RuNbCN (Amm2)

This crystal was modelled from RuMoCN (Amm2; itself made from MoN by substitution) by replacing Mo by Nb.

Structure relaxed by r2SCAN in our DFT code. Relaxed separately: the hybrid HSE06 (our DFT code), PBEsol (our DFT code) and the machine-learned potential PET-OMat-S.

Computing times, on virtual CPUs of a shared AMD EPYC server
Method | k-points | One run
r2SCAN (our DFT code) | 13×8×8 | 1.7 min on 1 CPU
r2SCAN (VASP) | 13×8×8 | not given
PBEsol (our DFT code) | 13×8×8 | 54 s on 1 CPU
r2SCAN+SOC (our DFT code) | 13×8×8 | 2.3 min on 2 CPUs
HSE06 (our DFT code) | 11×7×7 | 70 s on 6 CPUs
HISS (our DFT code) | 11×7×7 | 72 s on 6 CPUs
PET-OMat-S | n/a | under 1 s on 1 CPU
One run is the wall time to compute the 8-atom cell from scratch, at fixed geometry with those k-points, plus any analysis of its bands, orbitals and charges, which differs between methods.

The formation energy's elemental references include diamond-cubic C. HSE06 tends to make a metal's bands too wide and its moments too large, so a GGA is often nearer to measurement. The density of states is a broadened average over interpolated bands, and can be 20% or more from the value at the Fermi level itself.

{"space_group": "Amm2 (No. 38)", "abc_angstrom": [2.961, 5.635, 10.108], "angles": [90, 90, 90], "sites": [["C", "4e", 0.5, 0.2418, 0.4149], ["N", "4d", 0, 0.2637, 0.1619], ["Nb", "2a", 0, 0, 0.011], ["Nb", "2b", 0.5, 0, 0.7433], ["Ru", "2b", 0.5, 0, 0.2649], ["Ru", "2a", 0, 0, 0.494]]}

Method | Formation energy (eV/atom) | Volume per atom (Å³) | Density of states at E_F (states/eV per atom) | Highest phonon at Γ (cm⁻¹)
r2SCAN | −0.198 | 10.54 | 0.49 | n/a
HSE06 | −0.121 | 10.35 | 0.40 | n/a
PBEsol | −0.210 | 10.32 | 0.49 | 693
PET-OMat-S | −0.078 | 10.69 | n/a | 658

It has no band gap in r2SCAN, and the states at the Fermi level are mainly Ru d and Nb d. It has none in HSE06 or HISS either.

At 0 K, PBEsol finds it unstable, with imaginary vibration at the zone centre (down to 91i cm⁻¹).